Relaxed structures: SrCaNi5Zn5

A uniaxial stress strained SrCaNi5Zn5 along [100]. Positive strain is tensile. Indices refer to the conventional cell of the ordered crystal (Cmm2). On the hexagonal axes of the simpler crystal in which Ni and Zn aren't told apart, [100] is of the type <11-20>. The atoms and the rest of the lattice relaxed, so that the only stress is the imposed one.

SrCaNi5Zn5 (Cmm2), relaxed in TPSS (VASP):
{"group": "Cmm2", "cell": {"a": 5.212, "b": 8.895, "c": 7.871}, "sites": [["Ca", "2a", 0, 0, 0.9916], ["Ni", "2b", 0, 0.5, 0.7522], ["Ni", "4e", 0, 0.3358, 0.9996], ["Ni", "4e", 0, 0.3375, 0.5004], ["Sr", "2a", 0, 0, 0.5079], ["Zn", "2b", 0, 0.5, 0.2477], ["Zn", "4c", 0.25, 0.25, 0.2481], ["Zn", "4c", 0.25, 0.25, 0.7523]]}

SrCaNi5Zn5 (Cmm2), relaxed in LDA (SIESTA):
{"group": "Cmm2", "cell": {"a": 5.154, "b": 8.79, "c": 7.749}, "sites": [["Ca", "2a", 0, 0, 0.9922], ["Ni", "2b", 0, 0.5, 0.7521], ["Ni", "4e", 0, 0.3367, 0.9991], ["Ni", "4e", 0, 0.3381, 0.5006], ["Sr", "2a", 0, 0, 0.5086], ["Zn", "2b", 0, 0.5, 0.2476], ["Zn", "4c", 0.25, 0.25, 0.2476], ["Zn", "4c", 0.25, 0.25, 0.7524]]}

SrCaNi5Zn5 (Cmm2), -3% uniaxial strain along [100], relaxed in PBE (VASP):
{"group": "Cmm2", "cell": {"a": 5.16, "b": 9.143, "c": 8.034}, "sites": [["Ca", "2a", 0, 0, 0.9901], ["Ni", "2b", 0, 0.5, 0.7522], ["Ni", "4e", 0, 0.3354, 0.5], ["Ni", "4e", 0, 0.3361, 0.9998], ["Sr", "2a", 0, 0, 0.5092], ["Zn", "2b", 0, 0.5, 0.248], ["Zn", "4c", 0.25, 0.25, 0.2478], ["Zn", "4c", 0.25, 0.25, 0.7525]]}

SrCaNi5Zn5 (Cmm2), -3% uniaxial strain along [100], relaxed in TPSS (VASP):
{"group": "Cmm2", "cell": {"a": 5.055, "b": 8.96, "c": 7.938}, "sites": [["Ca", "2a", 0, 0, 0.9904], ["Ni", "2b", 0, 0.5, 0.7523], ["Ni", "4e", 0, 0.3352, 0.5002], ["Ni", "4e", 0, 0.3355, 0.9996], ["Sr", "2a", 0, 0, 0.5091], ["Zn", "2b", 0, 0.5, 0.2478], ["Zn", "4c", 0.25, 0.25, 0.248], ["Zn", "4c", 0.25, 0.25, 0.7523]]}

SrCaNi5Zn5 (Cmm2), -3% uniaxial strain along [100], relaxed in LDA (SIESTA):
{"group": "Cmm2", "cell": {"a": 5.0, "b": 8.868, "c": 7.81}, "sites": [["Ca", "2a", 0, 0, 0.991], ["Ni", "2b", 0, 0.5, 0.7522], ["Ni", "4e", 0, 0.3363, 0.5005], ["Ni", "4e", 0, 0.3369, 0.9991], ["Sr", "2a", 0, 0, 0.5096], ["Zn", "2b", 0, 0.5, 0.2477], ["Zn", "4c", 0.25, 0.25, 0.2476], ["Zn", "4c", 0.25, 0.25, 0.7525]]}

SrCaNi5Zn5 (Cmm2), -1.5% uniaxial strain along [100], relaxed in PBE (VASP):
{"group": "Cmm2", "cell": {"a": 5.24, "b": 9.107, "c": 7.999}, "sites": [["Ca", "2a", 0, 0, 0.9907], ["Ni", "2b", 0, 0.5, 0.7523], ["Ni", "4e", 0, 0.3361, 0.9997], ["Ni", "4e", 0, 0.3369, 0.5002], ["Sr", "2a", 0, 0, 0.5085], ["Zn", "2b", 0, 0.5, 0.2478], ["Zn", "4c", 0.25, 0.25, 0.248], ["Zn", "4c", 0.25, 0.25, 0.7524]]}

SrCaNi5Zn5 (Cmm2), -1.5% uniaxial strain along [100], relaxed in TPSS (VASP):
{"group": "Cmm2", "cell": {"a": 5.134, "b": 8.926, "c": 7.904}, "sites": [["Ca", "2a", 0, 0, 0.991], ["Ni", "2b", 0, 0.5, 0.7522], ["Ni", "4e", 0, 0.3357, 0.9996], ["Ni", "4e", 0, 0.3365, 0.5003], ["Sr", "2a", 0, 0, 0.5084], ["Zn", "2b", 0, 0.5, 0.2478], ["Zn", "4c", 0.25, 0.25, 0.2481], ["Zn", "4c", 0.25, 0.25, 0.7522]]}

SrCaNi5Zn5 (Cmm2), -1.5% uniaxial strain along [100], relaxed in LDA (SIESTA):
{"group": "Cmm2", "cell": {"a": 5.077, "b": 8.821, "c": 7.782}, "sites": [["Ca", "2a", 0, 0, 0.9917], ["Ni", "2b", 0, 0.5, 0.7521], ["Ni", "4e", 0, 0.3371, 0.9991], ["Ni", "4e", 0, 0.3374, 0.5006], ["Sr", "2a", 0, 0, 0.5091], ["Zn", "2b", 0, 0.5, 0.2476], ["Zn", "4c", 0.25, 0.25, 0.2476], ["Zn", "4c", 0.25, 0.25, 0.7525]]}

SrCaNi5Zn5 (Cmm2), +1.5% uniaxial strain along [100], relaxed in PBE (VASP):
{"group": "Cmm2", "cell": {"a": 5.399, "b": 9.044, "c": 7.93}, "sites": [["Ca", "2a", 0, 0, 0.9918], ["Ni", "2b", 0, 0.5, 0.7526], ["Ni", "4e", 0, 0.3356, 0.9997], ["Ni", "4e", 0, 0.3391, 0.5004], ["Sr", "2a", 0, 0, 0.5074], ["Zn", "2b", 0, 0.5, 0.2474], ["Zn", "4c", 0.25, 0.25, 0.2483], ["Zn", "4c", 0.25, 0.25, 0.7521]]}

SrCaNi5Zn5 (Cmm2), +1.5% uniaxial strain along [100], relaxed in TPSS (VASP):
{"group": "Cmm2", "cell": {"a": 5.29, "b": 8.867, "c": 7.838}, "sites": [["Ca", "2a", 0, 0, 0.9921], ["Ni", "2b", 0, 0.5, 0.7523], ["Ni", "4e", 0, 0.3356, 0.9995], ["Ni", "4e", 0, 0.3383, 0.5005], ["Sr", "2a", 0, 0, 0.5074], ["Zn", "2b", 0, 0.5, 0.2476], ["Zn", "4c", 0.25, 0.25, 0.2482], ["Zn", "4c", 0.25, 0.25, 0.7522]]}

SrCaNi5Zn5 (Cmm2), +1.5% uniaxial strain along [100], relaxed in LDA (SIESTA):
{"group": "Cmm2", "cell": {"a": 5.232, "b": 8.754, "c": 7.718}, "sites": [["Ca", "2a", 0, 0, 0.9928], ["Ni", "2b", 0, 0.5, 0.7518], ["Ni", "4e", 0, 0.3366, 0.999], ["Ni", "4e", 0, 0.3386, 0.5007], ["Sr", "2a", 0, 0, 0.5081], ["Zn", "2b", 0, 0.5, 0.2477], ["Zn", "4c", 0.25, 0.25, 0.2477], ["Zn", "4c", 0.25, 0.25, 0.7523]]}

SrCaNi5Zn5 (Cmm2), +3% uniaxial strain along [100], relaxed in PBE (VASP):
{"group": "Cmm2", "cell": {"a": 5.479, "b": 9.014, "c": 7.897}, "sites": [["Ca", "2a", 0, 0, 0.9922], ["Ni", "2b", 0, 0.5, 0.7527], ["Ni", "4e", 0, 0.3353, 0.9996], ["Ni", "4e", 0, 0.3398, 0.5004], ["Sr", "2a", 0, 0, 0.5069], ["Zn", "2b", 0, 0.5, 0.2472], ["Zn", "4c", 0.25, 0.25, 0.2484], ["Zn", "4c", 0.25, 0.25, 0.752]]}

SrCaNi5Zn5 (Cmm2), +3% uniaxial strain along [100], relaxed in TPSS (VASP):
{"group": "Cmm2", "cell": {"a": 5.368, "b": 8.84, "c": 7.803}, "sites": [["Ca", "2a", 0, 0, 0.9925], ["Ni", "2b", 0, 0.5, 0.7524], ["Ni", "4e", 0, 0.3353, 0.9995], ["Ni", "4e", 0, 0.3391, 0.5005], ["Sr", "2a", 0, 0, 0.5069], ["Zn", "2b", 0, 0.5, 0.2473], ["Zn", "4c", 0.25, 0.25, 0.2483], ["Zn", "4c", 0.25, 0.25, 0.7521]]}

SrCaNi5Zn5 (Cmm2), +3% uniaxial strain along [100], relaxed in LDA (SIESTA):
{"group": "Cmm2", "cell": {"a": 5.309, "b": 8.732, "c": 7.681}, "sites": [["Ca", "2a", 0, 0, 0.9933], ["Ni", "2b", 0, 0.5, 0.7521], ["Ni", "4e", 0, 0.3359, 0.999], ["Ni", "4e", 0, 0.3395, 0.5008], ["Sr", "2a", 0, 0, 0.5078], ["Zn", "2b", 0, 0.5, 0.2472], ["Zn", "4c", 0.25, 0.25, 0.2479], ["Zn", "4c", 0.25, 0.25, 0.7521]]}

SrCaNi5Zn5 (Cmm2), +3% uniaxial strain along [100], other dimensions held, relaxed in PBE (VASP):
{"group": "Cmm2", "cell": {"a": 5.479, "b": 9.074, "c": 7.964}, "sites": [["Ca", "2a", 0, 0, 0.992], ["Ni", "2b", 0, 0.5, 0.7526], ["Ni", "4e", 0, 0.3359, 0.9996], ["Ni", "4e", 0, 0.3401, 0.5004], ["Sr", "2a", 0, 0, 0.5072], ["Zn", "2b", 0, 0.5, 0.2473], ["Zn", "4c", 0.25, 0.25, 0.2482], ["Zn", "4c", 0.25, 0.25, 0.7522]]}

SrCaNi5Zn5 (Cmm2), +3% uniaxial strain along [100], other dimensions held, relaxed in TPSS (VASP):
{"group": "Cmm2", "cell": {"a": 5.368, "b": 8.895, "c": 7.871}, "sites": [["Ca", "2a", 0, 0, 0.9923], ["Ni", "2b", 0, 0.5, 0.7522], ["Ni", "4e", 0, 0.3361, 0.9995], ["Ni", "4e", 0, 0.3389, 0.5005], ["Sr", "2a", 0, 0, 0.5072], ["Zn", "2b", 0, 0.5, 0.2477], ["Zn", "4c", 0.25, 0.25, 0.248], ["Zn", "4c", 0.25, 0.25, 0.7523]]}

SrCaNi5Zn5 (Cmm2), +3% uniaxial strain along [100], other dimensions held, relaxed in LDA (SIESTA):
{"group": "Cmm2", "cell": {"a": 5.309, "b": 8.788, "c": 7.749}, "sites": [["Ca", "2a", 0, 0, 0.9932], ["Ni", "2b", 0, 0.5, 0.7521], ["Ni", "4e", 0, 0.3366, 0.999], ["Ni", "4e", 0, 0.3399, 0.5008], ["Sr", "2a", 0, 0, 0.5078], ["Zn", "2b", 0, 0.5, 0.2473], ["Zn", "4c", 0.25, 0.25, 0.2477], ["Zn", "4c", 0.25, 0.25, 0.7524]]}
